Relaxed structures from a DFT study of B on O's site in ZrO2 (Pca21)

They can include metastable forms and reference structures, such as a clean host or a free molecule. Learned potentials proposed many of the starting structures, and made any amorphous part.

A periodic cell (BO63Zr32, charge -3), relaxed in r2SCAN:
96
Lattice="10.5722 0 0 5.2861 -10.1442 0 5.2861 0 -10.1948" pbc="T T T"
Zr 10.723 -3.859 -10.189
Zr 15.962 -3.932 -10.191
Zr 13.093 -6.564 -9.824
O 14.622 -9.985 -8.95
O 19.899 -9.94 -8.952
O 17.278 -5.259 -8.911
O 12.005 -5.044 -8.893
O 14.618 -4.923 -8.877
O 9.328 -4.84 -8.934
O 6.669 -0.344 -8.936
O 11.986 -0.175 -8.934
B 11.57 -7.742 -8.635
O 16.651 -7.941 -8.403
O 8.64 -7.23 -8.383
O 11.291 -2.809 -8.351
O 8.64 -2.19 -8.365
O 13.927 -2.159 -8.368
O 14.186 -7.384 -8.256
O 5.953 -2.932 -8.308
Zr 18.375 -8.949 -7.695
Zr 10.449 -6.216 -7.669
Zr 7.764 -3.87 -7.653
Zr 5.136 -1.16 -7.684
Zr 10.41 -1.153 -7.651
Zr 12.997 -8.993 -7.647
Zr 15.749 -6.238 -7.643
Zr 13.093 -3.839 -7.617
O 9.192 -9.941 -6.392
O 6.529 -0.216 -6.353
O 11.851 -0.196 -6.405
O 14.504 -9.974 -6.341
O 6.544 -5.246 -6.34
O 11.836 -5.241 -6.338
O 14.473 -4.858 -6.346
O 9.142 -4.811 -6.335
O 7.259 -7.953 -5.866
O 9.897 -7.216 -5.814
O 15.209 -7.22 -5.784
O 7.233 -2.861 -5.81
O 12.523 -2.873 -5.785
O 4.584 -2.192 -5.825
O 9.897 -2.187 -5.799
O 12.582 -8.007 -5.697
Zr 16.035 -8.966 -5.154
Zr 10.766 -8.917 -5.124
Zr 13.409 -6.25 -5.093
Zr 8.118 -6.244 -5.115
Zr 5.476 -3.877 -5.081
Zr 10.745 -3.901 -5.077
Zr 8.126 -1.179 -5.083
Zr 13.41 -1.171 -5.123
O 9.387 -9.975 -3.86
O 11.998 -0.205 -3.866
O 14.664 -9.957 -3.819
O 6.756 -5.254 -3.8
O 12.027 -5.248 -3.8
O 9.377 -4.916 -3.812
O 14.682 -4.89 -3.798
O 6.736 -0.179 -3.808
O 5.985 -7.953 -3.403
O 8.658 -7.294 -3.351
O 11.257 -7.95 -3.252
O 13.914 -7.249 -3.298
O 5.996 -2.859 -3.283
O 3.344 -2.191 -3.273
O 8.645 -2.221 -3.273
O 11.273 -2.892 -3.241
Zr 7.755 -8.967 -2.63
Zr 13.05 -8.926 -2.557
Zr 5.134 -1.17 -2.565
Zr 5.158 -6.299 -2.535
Zr 10.345 -6.269 -2.479
Zr 7.78 -3.928 -2.487
Zr 13.055 -3.894 -2.535
Zr 10.396 -1.192 -2.539
O 14.356 -10.023 -1.325
O 9.114 -9.943 -1.303
O 6.421 -5.199 -1.255
O 3.835 -4.888 -1.261
O 9.203 -4.796 -1.288
O 1.255 -0.222 -1.314
O 6.451 -0.16 -1.269
O 11.783 -5.289 -1.249
O 7.074 -7.844 -1.076
O 4.431 -7.34 -0.883
O 4.562 -2.18 -0.75
O 12.444 -7.935 -0.745
O 9.746 -7.293 -0.717
O 1.922 -2.914 -0.698
O 7.202 -2.832 -0.742
O 9.879 -2.169 -0.682
Zr 5.505 -8.923 -0.036
Zr 10.695 -8.928 -0.004
Zr 13.381 -6.261 -0.011
Zr 2.793 -1.19 -0.035
Zr 8.072 -1.157 -0.014

A periodic cell (BO63Zr32, charge -1), relaxed in r2SCAN:
96
Lattice="10.5722 0 0 5.2861 -10.1442 0 5.2861 0 -10.1948" pbc="T T T"
Zr 16.048 -8.956 -10.184
Zr 13.365 -6.257 -10.194
Zr 16.02 -3.882 -10.187
O 6.759 -0.271 -9.011
O 14.697 -10.007 -8.938
O 11.973 -5.28 -8.914
O 17.217 -5.232 -8.946
O 9.329 -4.859 -8.935
O 14.603 -4.875 -8.914
O 12.13 -0.112 -8.928
O 9.59 -9.537 -8.716
O 13.818 -7.289 -8.354
O 6.01 -2.868 -8.351
O 11.332 -2.841 -8.424
O 8.671 -2.209 -8.37
O 13.965 -2.102 -8.397
O 16.517 -7.964 -8.327
O 8.429 -7.061 -8.315
B 10.572 -8.612 -7.963
Zr 12.98 -9.053 -7.655
Zr 15.654 -6.264 -7.652
Zr 7.757 -3.892 -7.666
Zr 13.051 -3.874 -7.674
Zr 18.377 -8.861 -7.583
Zr 10.353 -6.351 -7.6
Zr 10.442 -1.171 -7.644
Zr 5.194 -1.102 -7.621
O 14.46 -9.967 -6.36
O 6.485 -5.293 -6.39
O 11.809 -5.267 -6.385
O 9.145 -4.881 -6.377
O 14.419 -4.888 -6.381
O 11.789 -0.165 -6.381
O 9.112 -10.042 -6.329
O 6.658 -0.415 -6.297
O 12.5 -2.891 -5.863
O 12.512 -7.975 -5.846
O 15.156 -7.252 -5.803
O 7.276 -2.983 -5.757
O 4.588 -2.215 -5.817
O 9.892 -2.205 -5.829
O 7.249 -7.965 -5.736
O 9.884 -7.114 -5.583
Zr 10.731 -8.96 -5.261
Zr 16.003 -8.974 -5.1
Zr 13.364 -6.262 -5.123
Zr 8.075 -6.214 -5.072
Zr 5.449 -3.891 -5.118
Zr 10.734 -3.935 -5.13
Zr 8.132 -1.232 -5.075
Zr 13.362 -1.217 -5.099
O 9.346 -9.93 -3.85
O 11.985 -0.195 -3.858
O 14.64 -9.969 -3.793
O 6.671 -5.278 -3.81
O 11.984 -5.264 -3.833
O 14.617 -4.884 -3.836
O 9.329 -4.848 -3.809
O 6.702 -0.176 -3.827
O 11.282 -7.957 -3.268
O 13.915 -7.271 -3.288
O 5.994 -2.883 -3.278
O 11.288 -2.878 -3.307
O 3.348 -2.179 -3.266
O 5.97 -7.992 -3.223
O 8.59 -7.208 -3.187
O 8.633 -2.191 -3.207
Zr 7.8 -8.981 -2.607
Zr 13.024 -8.963 -2.556
Zr 5.099 -6.261 -2.569
Zr 10.4 -6.283 -2.563
Zr 7.753 -3.914 -2.561
Zr 13.043 -3.892 -2.566
Zr 5.136 -1.155 -2.597
Zr 10.421 -1.206 -2.554
O 9.176 -9.941 -1.292
O 6.49 -5.269 -1.273
O 11.778 -5.251 -1.292
O 3.852 -4.88 -1.292
O 9.139 -4.871 -1.26
O 1.284 -0.224 -1.348
O 6.502 -0.204 -1.275
O 14.427 -9.968 -1.206
O 4.613 -2.21 -0.757
O 7.252 -7.96 -0.731
O 12.506 -7.946 -0.727
O 4.561 -7.243 -0.733
O 9.886 -7.242 -0.679
O 1.942 -2.901 -0.734
O 7.231 -2.905 -0.73
O 9.889 -2.169 -0.709
Zr 5.517 -8.935 -0.169
Zr 13.346 -6.228 -0.006
Zr 5.419 -3.922 0
Zr 8.06 -1.252 -0.024
Zr 2.862 -1.211 -0.043

A periodic cell (BO63Zr32, charge +1), relaxed in r2SCAN:
96
Lattice="10.5722 0 0 5.2861 -10.1442 0 5.2861 0 -10.1948" pbc="T T T"
Zr 10.713 -3.917 -10.173
O 6.723 -0.099 -8.952
O 14.679 -9.973 -8.909
O 12.033 -5.266 -8.873
O 17.317 -5.29 -8.912
O 9.377 -4.973 -8.903
O 14.658 -4.873 -8.912
O 12.044 -0.184 -8.92
O 20.095 -9.662 -8.758
O 16.603 -7.927 -8.361
O 13.858 -7.282 -8.381
O 6.016 -2.875 -8.375
O 11.309 -2.877 -8.389
O 8.656 -2.208 -8.379
O 13.954 -2.092 -8.406
B 10.104 -8.376 -8.263
O 8.848 -7.426 -8.337
Zr 7.788 -3.906 -7.658
Zr 13.089 -3.841 -7.655
Zr 13.069 -9.007 -7.637
Zr 18.242 -9.007 -7.555
Zr 15.684 -6.242 -7.647
Zr 5.167 -1.195 -7.625
Zr 10.413 -1.207 -7.644
Zr 10.518 -6.259 -7.506
O 14.407 -9.946 -6.366
O 6.515 -5.271 -6.379
O 9.189 -4.868 -6.385
O 14.447 -4.875 -6.374
O 6.551 -0.243 -6.362
O 11.734 -0.16 -6.361
O 9.097 -10.019 -6.314
O 11.849 -5.183 -6.336
O 12.458 -7.875 -5.947
O 12.504 -2.839 -5.86
O 7.227 -7.954 -5.769
O 15.146 -7.257 -5.838
O 7.248 -2.914 -5.822
O 4.595 -2.208 -5.848
O 9.87 -2.171 -5.81
O 9.901 -7.093 -5.589
Zr 10.705 -8.924 -5.209
Zr 15.99 -8.944 -5.059
Zr 8.095 -6.225 -5.073
Zr 13.381 -6.235 -5.104
Zr 5.46 -3.886 -5.108
Zr 10.737 -3.867 -5.085
Zr 8.079 -1.2 -5.084
Zr 13.37 -1.202 -5.061
O 14.631 -9.964 -3.81
O 9.363 -9.93 -3.821
O 6.696 -5.26 -3.81
O 11.999 -5.244 -3.813
O 14.636 -4.87 -3.826
O 9.337 -4.839 -3.807
O 6.703 -0.158 -3.842
O 11.992 -0.177 -3.844
O 11.301 -7.94 -3.294
O 13.937 -7.274 -3.331
O 6.015 -2.864 -3.298
O 11.306 -2.87 -3.283
O 3.37 -2.182 -3.268
O 5.985 -7.982 -3.224
O 8.611 -7.217 -3.212
O 8.639 -2.188 -3.247
Zr 7.815 -8.974 -2.589
Zr 13.036 -8.945 -2.568
Zr 10.413 -6.265 -2.573
Zr 5.121 -6.243 -2.573
Zr 7.768 -3.901 -2.555
Zr 5.141 -1.166 -2.57
Zr 10.415 -1.198 -2.567
Zr 13.063 -3.884 -2.549
O 14.431 -9.986 -1.254
O 9.179 -9.943 -1.266
O 6.497 -5.26 -1.253
O 11.812 -5.276 -1.272
O 3.862 -4.881 -1.273
O 9.159 -4.869 -1.264
O 1.305 -0.27 -1.331
O 6.512 -0.19 -1.28
O 4.535 -7.259 -0.819
O 12.518 -7.955 -0.724
O 7.24 -7.949 -0.745
O 9.885 -7.25 -0.706
O 1.956 -2.908 -0.706
O 7.216 -2.889 -0.73
O 4.593 -2.203 -0.729
O 9.88 -2.187 -0.715
Zr 5.489 -8.942 -0.245
Zr 8.062 -1.241 -0.051
Zr 10.752 -8.955 -0.007
Zr 8.097 -6.249 -0.014
Zr 13.391 -6.245 -0.039
Zr 10.756 -3.892 -0.012
Zr 2.833 -1.185 -0.019

A periodic cell (BO63Zr32, charge +3), relaxed in r2SCAN:
96
Lattice="10.5722 0 0 5.2861 -10.1442 0 5.2861 0 -10.1948" pbc="T T T"
Zr 10.593 -8.965 -10.184
Zr 8.074 -1.123 -10.17
O 14.603 -4.908 -8.976
O 14.651 -9.958 -8.881
O 19.896 -9.971 -8.891
O 11.926 -5.668 -8.907
O 17.283 -5.258 -8.92
O 9.318 -4.868 -8.926
O 11.978 -0.21 -8.912
O 6.659 -0.107 -8.888
B 12.217 -7.191 -8.848
O 16.533 -7.938 -8.378
O 8.745 -7.362 -8.443
O 11.274 -3.03 -8.401
O 6.001 -2.877 -8.374
O 8.625 -2.164 -8.378
O 13.634 -7.265 -8.339
O 13.899 -2.211 -8.349
Zr 10.432 -1.254 -7.651
Zr 18.308 -8.993 -7.633
Zr 10.274 -6.206 -7.575
Zr 15.711 -6.235 -7.635
Zr 7.757 -3.871 -7.65
Zr 13.046 -3.894 -7.615
Zr 5.101 -1.2 -7.645
Zr 13.113 -9.129 -7.522
O 9.144 -9.967 -6.37
O 6.469 -5.278 -6.385
O 11.764 -5.263 -6.368
O 9.09 -4.92 -6.365
O 14.426 -4.914 -6.397
O 6.514 -0.233 -6.353
O 11.78 -0.203 -6.367
O 14.472 -10.047 -6.318
O 15.12 -7.319 -5.898
O 12.513 -2.895 -5.859
O 9.857 -2.254 -5.862
O 7.212 -7.973 -5.817
O 12.495 -8 -5.818
O 9.832 -7.292 -5.812
O 7.224 -2.917 -5.794
O 4.572 -2.2 -5.835
Zr 10.747 -8.976 -5.106
Zr 16.017 -8.973 -5.081
Zr 8.055 -6.281 -5.059
Zr 13.368 -6.281 -5.123
Zr 5.429 -3.892 -5.109
Zr 10.73 -3.9 -5.086
Zr 13.38 -1.206 -5.124
Zr 8.102 -1.242 -5.047
O 9.356 -4.919 -3.859
O 14.668 -9.97 -3.788
O 9.344 -9.945 -3.822
O 12.014 -5.261 -3.829
O 6.689 -5.249 -3.845
O 14.629 -4.891 -3.847
O 6.715 -0.193 -3.809
O 12.012 -0.211 -3.831
O 11.286 -7.956 -3.293
O 13.951 -7.286 -3.332
O 6.006 -2.865 -3.28
O 11.296 -2.873 -3.289
O 3.375 -2.18 -3.293
O 8.684 -2.187 -3.251
O 6.055 -7.951 -3.249
O 8.622 -7.231 -3.177
Zr 7.82 -9.028 -2.65
Zr 13.056 -8.958 -2.557
Zr 5.113 -6.259 -2.585
Zr 10.48 -6.236 -2.601
Zr 7.756 -3.87 -2.616
Zr 13.07 -3.872 -2.582
Zr 5.134 -1.179 -2.555
Zr 10.446 -1.171 -2.518
O 9.287 -4.72 -1.381
O 6.514 -10.138 -1.27
O 14.404 -9.955 -1.255
O 9.129 -9.909 -1.251
O 6.576 -5.264 -1.309
O 11.839 -5.242 -1.277
O 3.889 -4.873 -1.293
O 6.495 -0.196 -1.26
O 4.532 -7.274 -0.803
O 1.933 -2.801 -0.769
O 12.466 -7.938 -0.74
O 9.827 -7.229 -0.737
O 7.23 -2.924 -0.718
O 4.569 -2.175 -0.72
O 9.904 -2.112 -0.669
Zr 8.271 -6.038 -0.199
Zr 5.406 -3.872 -0.067
Zr 10.744 -8.965 -0.003
O 7.044 -7.737 -0.043
Zr 13.379 -6.243 -0.027
Zr 10.803 -3.831 -0.024
Zr 8.073 -1.208 -0.003

A periodic cell (BO63Zr32, charge -2, atomic moments summing to 0.6 μB), relaxed in r2SCAN:
96
Lattice="10.5722 0 0 5.2861 -10.1442 0 5.2861 0 -10.1948" pbc="T T T"
Zr 13.365 -6.264 -10.183
Zr 16.01 -3.873 -10.185
O 14.661 -9.989 -8.967
O 19.865 -9.942 -8.986
O 9.306 -4.835 -8.953
O 6.751 -0.309 -9.008
O 11.98 -5.271 -8.913
O 17.227 -5.237 -8.941
O 14.618 -4.886 -8.916
O 12.004 -0.178 -8.938
O 11.295 -2.884 -8.376
O 8.664 -2.194 -8.371
O 13.941 -2.181 -8.384
O 16.529 -7.984 -8.344
O 13.877 -7.263 -8.344
O 8.449 -7.099 -8.32
O 5.994 -2.873 -8.347
B 10.888 -8.361 -7.892
Zr 18.396 -8.917 -7.675
Zr 15.683 -6.265 -7.658
Zr 7.753 -3.878 -7.669
Zr 13.063 -3.88 -7.665
Zr 10.43 -1.168 -7.671
Zr 5.171 -1.067 -7.681
Zr 13.021 -9.023 -7.65
Zr 10.367 -6.258 -7.603
O 9.147 -9.997 -6.389
O 14.51 -9.972 -6.38
O 6.5 -5.279 -6.383
O 11.827 -5.276 -6.354
O 14.445 -4.88 -6.379
O 9.137 -4.849 -6.362
O 11.833 -0.183 -6.404
O 6.651 -0.399 -6.344
O 7.277 -7.971 -5.792
O 15.195 -7.235 -5.797
O 7.272 -2.96 -5.763
O 12.52 -2.895 -5.827
O 4.596 -2.185 -5.818
O 9.902 -2.196 -5.82
O 12.639 -8.039 -5.687
O 9.896 -7.088 -5.562
Zr 10.773 -8.906 -5.286
Zr 16.04 -8.969 -5.137
Zr 13.394 -6.253 -5.099
Zr 8.077 -6.224 -5.079
Zr 5.46 -3.871 -5.121
Zr 10.741 -3.915 -5.112
Zr 8.131 -1.205 -5.106
Zr 13.392 -1.188 -5.128
O 9.346 -9.912 -3.882
O 11.989 -0.188 -3.865
O 14.645 -9.945 -3.842
O 6.691 -5.253 -3.805
O 12 -5.255 -3.818
O 14.638 -4.873 -3.833
O 9.338 -4.841 -3.799
O 6.7 -0.177 -3.846
O 5.985 -7.965 -3.267
O 5.991 -2.872 -3.271
O 11.284 -2.876 -3.284
O 3.348 -2.163 -3.27
O 11.273 -7.949 -3.246
O 8.581 -7.201 -3.176
O 13.925 -7.234 -3.236
O 8.633 -2.175 -3.235
Zr 7.776 -8.968 -2.595
Zr 13.029 -8.954 -2.592
Zr 5.118 -6.254 -2.554
Zr 10.397 -6.266 -2.563
Zr 13.048 -3.879 -2.56
Zr 10.415 -1.169 -2.568
Zr 5.137 -1.135 -2.62
Zr 7.76 -3.88 -2.541
O 14.431 -9.959 -1.312
O 9.177 -9.935 -1.318
O 6.496 -5.266 -1.265
O 11.778 -5.251 -1.282
O 3.86 -4.875 -1.294
O 9.137 -4.873 -1.254
O 1.265 -0.209 -1.335
O 6.51 -0.192 -1.295
O 4.612 -2.192 -0.759
O 7.227 -7.973 -0.699
O 12.518 -7.962 -0.71
O 4.578 -7.238 -0.702
O 9.878 -7.242 -0.687
O 1.947 -2.903 -0.724
O 7.238 -2.9 -0.707
O 9.887 -2.167 -0.728
Zr 2.847 -1.193 -0.057
Zr 5.463 -8.95 -0.04
Zr 10.746 -8.959 -0.013
Zr 13.358 -6.231 -0.008
Zr 5.438 -3.893 -0.002
Zr 8.094 -1.178 -0.023

A periodic cell (BO63Zr32, atomic moments summing to 0.7 μB), relaxed in r2SCAN:
96
Lattice="10.5722 0 0 5.2861 -10.1442 0 5.2861 0 -10.1948" pbc="T T T"
Zr 16.036 -8.958 -10.19
O 6.742 -0.216 -8.971
O 14.692 -9.997 -8.922
O 11.974 -5.277 -8.906
O 17.24 -5.245 -8.933
O 9.341 -4.872 -8.927
O 14.607 -4.87 -8.914
O 12.123 -0.116 -8.927
O 9.63 -9.516 -8.688
O 13.82 -7.279 -8.353
O 6.001 -2.876 -8.351
O 11.33 -2.841 -8.43
O 8.657 -2.205 -8.368
O 13.959 -2.088 -8.399
O 16.519 -7.957 -8.334
O 8.507 -7.132 -8.296
B 10.613 -8.596 -8.044
Zr 7.76 -3.893 -7.658
Zr 13.056 -3.865 -7.669
Zr 13.029 -9.025 -7.626
Zr 18.316 -8.888 -7.579
Zr 10.378 -6.284 -7.608
Zr 15.659 -6.252 -7.646
Zr 5.18 -1.154 -7.612
Zr 10.43 -1.187 -7.637
O 14.442 -9.967 -6.352
O 6.492 -5.288 -6.385
O 11.808 -5.258 -6.378
O 9.163 -4.88 -6.385
O 14.422 -4.883 -6.378
O 11.767 -0.165 -6.376
O 9.101 -10.02 -6.334
O 6.618 -0.379 -6.302
O 12.497 -2.878 -5.868
O 12.531 -7.977 -5.824
O 15.153 -7.252 -5.81
O 7.265 -2.969 -5.773
O 4.586 -2.211 -5.83
O 9.883 -2.202 -5.823
O 7.223 -7.967 -5.746
O 9.868 -7.158 -5.669
Zr 10.744 -8.965 -5.238
Zr 15.991 -8.969 -5.082
Zr 13.37 -6.256 -5.107
Zr 8.085 -6.232 -5.088
Zr 5.448 -3.895 -5.112
Zr 10.738 -3.916 -5.113
Zr 8.112 -1.23 -5.07
Zr 13.359 -1.206 -5.094
O 11.987 -0.194 -3.852
O 14.636 -9.976 -3.787
O 9.355 -9.941 -3.846
O 6.68 -5.284 -3.818
O 11.99 -5.258 -3.826
O 9.336 -4.866 -3.819
O 14.623 -4.885 -3.83
O 6.706 -0.181 -3.819
O 11.284 -7.953 -3.283
O 13.922 -7.275 -3.289
O 5.997 -2.886 -3.285
O 11.289 -2.881 -3.297
O 3.351 -2.186 -3.275
O 5.97 -7.995 -3.215
O 8.606 -7.224 -3.221
O 8.637 -2.203 -3.219
Zr 7.807 -8.981 -2.607
Zr 13.024 -8.961 -2.555
Zr 5.104 -6.259 -2.569
Zr 10.405 -6.281 -2.561
Zr 7.755 -3.923 -2.57
Zr 13.049 -3.89 -2.556
Zr 5.133 -1.166 -2.59
Zr 10.418 -1.21 -2.55
O 9.17 -9.944 -1.283
O 6.492 -5.27 -1.273
O 11.784 -5.259 -1.283
O 3.851 -4.884 -1.282
O 9.141 -4.875 -1.266
O 1.285 -0.235 -1.337
O 6.496 -0.205 -1.27
O 14.42 -9.974 -1.204
O 4.594 -2.207 -0.751
O 7.251 -7.952 -0.75
O 12.502 -7.946 -0.725
O 4.552 -7.241 -0.745
O 9.878 -7.246 -0.687
O 1.937 -2.899 -0.721
O 7.218 -2.908 -0.744
O 9.878 -2.177 -0.703
Zr 5.51 -8.927 -0.204
Zr 8.079 -6.255 -0.007
Zr 13.352 -6.238 -0.001
Zr 5.419 -3.917 -0.011
Zr 10.736 -3.892 -0.002
Zr 8.046 -1.26 -0.043
Zr 2.846 -1.201 -0.027

A periodic cell (BO63Zr32, charge +2, atomic moments summing to 0.6 μB), relaxed in r2SCAN:
96
Lattice="10.5722 0 0 5.2861 -10.1442 0 5.2861 0 -10.1948" pbc="T T T"
Zr 10.722 -3.914 -10.19
O 6.718 -0.062 -8.96
O 14.679 -9.974 -8.901
O 12.016 -5.288 -8.877
O 17.306 -5.289 -8.912
O 9.363 -4.956 -8.908
O 14.647 -4.862 -8.913
O 12.019 -0.204 -8.916
O 20.062 -9.622 -8.774
O 16.589 -7.929 -8.364
O 13.853 -7.279 -8.388
O 6.012 -2.863 -8.382
O 11.303 -2.9 -8.384
O 8.646 -2.2 -8.372
O 13.948 -2.071 -8.392
B 9.985 -8.321 -8.335
O 8.831 -7.418 -8.293
Zr 7.77 -3.9 -7.658
Zr 13.091 -3.834 -7.65
Zr 13.111 -9.011 -7.623
Zr 15.676 -6.238 -7.643
Zr 5.164 -1.193 -7.619
Zr 10.406 -1.226 -7.644
Zr 18.173 -9.03 -7.54
Zr 10.502 -6.158 -7.527
O 14.41 -9.961 -6.352
O 6.511 -5.269 -6.378
O 9.185 -4.868 -6.384
O 14.443 -4.875 -6.371
O 6.529 -0.199 -6.37
O 11.726 -0.171 -6.351
O 9.114 -9.967 -6.333
O 11.843 -5.173 -6.332
O 12.449 -7.878 -5.95
O 12.514 -2.831 -5.857
O 4.603 -2.195 -5.855
O 7.198 -7.952 -5.769
O 15.132 -7.269 -5.843
O 7.235 -2.904 -5.833
O 9.866 -2.18 -5.808
O 9.892 -7.151 -5.676
Zr 10.73 -8.931 -5.14
Zr 8.102 -6.242 -5.084
Zr 13.383 -6.242 -5.1
Zr 5.458 -3.892 -5.102
Zr 10.746 -3.853 -5.068
Zr 8.077 -1.209 -5.079
Zr 13.389 -1.188 -5.069
Zr 15.984 -8.943 -5.038
O 14.634 -9.974 -3.8
O 9.38 -9.943 -3.814
O 6.703 -5.272 -3.815
O 12.007 -5.249 -3.81
O 9.347 -4.86 -3.82
O 14.643 -4.88 -3.823
O 6.716 -0.165 -3.832
O 12.008 -0.178 -3.844
O 11.311 -7.943 -3.291
O 13.947 -7.282 -3.324
O 6.024 -2.872 -3.297
O 11.314 -2.878 -3.273
O 3.381 -2.187 -3.28
O 8.65 -2.202 -3.258
O 5.984 -7.999 -3.193
O 8.632 -7.237 -3.243
Zr 7.832 -8.979 -2.591
Zr 13.05 -8.953 -2.555
Zr 10.42 -6.258 -2.569
Zr 5.13 -6.246 -2.564
Zr 7.773 -3.911 -2.564
Zr 13.078 -3.883 -2.551
Zr 5.15 -1.182 -2.559
Zr 10.42 -1.21 -2.57
O 14.454 -9.981 -1.253
O 9.184 -9.946 -1.261
O 6.513 -5.262 -1.256
O 11.824 -5.279 -1.273
O 3.873 -4.886 -1.274
O 9.174 -4.867 -1.273
O 1.314 -0.276 -1.339
O 6.525 -0.192 -1.275
O 4.544 -7.26 -0.78
O 12.522 -7.957 -0.715
O 7.242 -7.95 -0.738
O 9.885 -7.251 -0.715
O 1.962 -2.909 -0.704
O 7.222 -2.891 -0.729
O 4.595 -2.203 -0.727
O 9.88 -2.181 -0.71
Zr 5.517 -8.966 -0.267
Zr 8.063 -1.238 -0.051
Zr 10.748 -8.96 -0.011
Zr 8.115 -6.242 -0.02
Zr 13.375 -6.237 -0.049
Zr 10.76 -3.889 -0.019
Zr 2.834 -1.187 -0.012

A periodic cell (BO63Zr32, charge -3), relaxed in r2SCAN:
96
Lattice="10.5722 0 0 5.2861 -10.1442 0 5.2861 0 -10.1948" pbc="T T T"
Zr 10.744 -8.954 -10.172
Zr 16.015 -8.953 -10.181
Zr 18.662 -6.256 -10.19
Zr 16.008 -3.886 -10.169
Zr 8.101 -1.176 -10.178
Zr 13.376 -1.216 -10.152
O 11.973 -5.249 -9.053
O 14.669 -9.985 -8.91
O 19.944 -9.929 -8.909
O 17.282 -5.258 -8.905
O 14.641 -4.933 -8.937
O 9.331 -4.813 -8.941
O 6.726 -0.191 -8.91
O 12.03 -0.144 -8.916
O 11.317 -2.802 -8.521
O 11.295 -7.982 -8.359
O 16.558 -7.946 -8.376
O 8.576 -7.255 -8.394
O 13.946 -7.313 -8.446
O 8.628 -2.18 -8.365
O 13.958 -2.159 -8.388
O 5.99 -2.9 -8.344
Zr 10.445 -6.2 -7.667
Zr 15.694 -6.246 -7.653
Zr 7.788 -3.901 -7.65
Zr 13.046 -8.937 -7.615
Zr 18.348 -8.936 -7.643
Zr 12.98 -3.997 -7.58
Zr 5.098 -1.2 -7.647
Zr 10.435 -1.22 -7.634
O 9.133 -9.971 -6.375
O 14.437 -9.959 -6.369
O 6.531 -5.293 -6.379
O 9.083 -4.909 -6.368
O 14.579 -4.806 -6.374
O 6.506 -0.231 -6.37
O 11.764 -0.139 -6.375
B 11.843 -5.329 -6.338
O 15.131 -7.278 -5.877
O 12.446 -2.713 -5.899
O 9.823 -2.196 -5.878
O 7.186 -7.957 -5.813
O 9.786 -7.363 -5.834
O 7.217 -2.897 -5.81
O 4.591 -2.16 -5.786
O 12.552 -8.087 -5.722
Zr 10.754 -8.965 -5.111
Zr 15.995 -8.953 -5.117
Zr 8.107 -6.274 -5.118
Zr 13.368 -6.206 -5.116
Zr 5.464 -3.898 -5.123
Zr 10.783 -3.942 -5.118
Zr 8.105 -1.192 -5.123
Zr 13.373 -1.165 -5.105
O 6.695 -5.271 -3.852
O 14.632 -9.959 -3.819
O 9.354 -9.933 -3.8
O 9.34 -4.918 -3.816
O 14.639 -4.866 -3.81
O 6.706 -0.227 -3.802
O 11.986 -0.179 -3.82
O 12.013 -5.253 -3.676
O 5.987 -7.954 -3.28
O 11.268 -7.964 -3.261
O 5.993 -2.889 -3.264
O 3.351 -2.177 -3.278
O 8.657 -2.202 -3.295
O 8.627 -7.262 -3.249
O 13.931 -7.281 -3.173
O 11.317 -2.851 -3.211
Zr 7.764 -8.959 -2.557
Zr 5.103 -6.26 -2.564
Zr 10.427 -6.245 -2.551
Zr 7.769 -3.904 -2.598
Zr 5.124 -1.181 -2.561
Zr 13.037 -8.972 -2.545
Zr 13.051 -3.867 -2.515
Zr 10.404 -1.185 -2.546
O 14.415 -9.964 -1.257
O 9.133 -9.947 -1.26
O 6.513 -5.259 -1.339
O 3.864 -4.896 -1.273
O 9.147 -4.869 -1.278
O 1.213 -0.19 -1.265
O 6.473 -0.179 -1.256
O 11.774 -5.252 -1.21
O 7.234 -2.868 -0.794
O 4.56 -2.192 -0.76
O 7.221 -7.956 -0.739
O 12.506 -7.95 -0.72
O 9.878 -7.263 -0.744
O 4.604 -7.245 -0.683
O 1.945 -2.887 -0.668
O 9.88 -2.185 -0.718
Zr 8.096 -6.255 -0.026
Zr 5.467 -3.888 -0.045
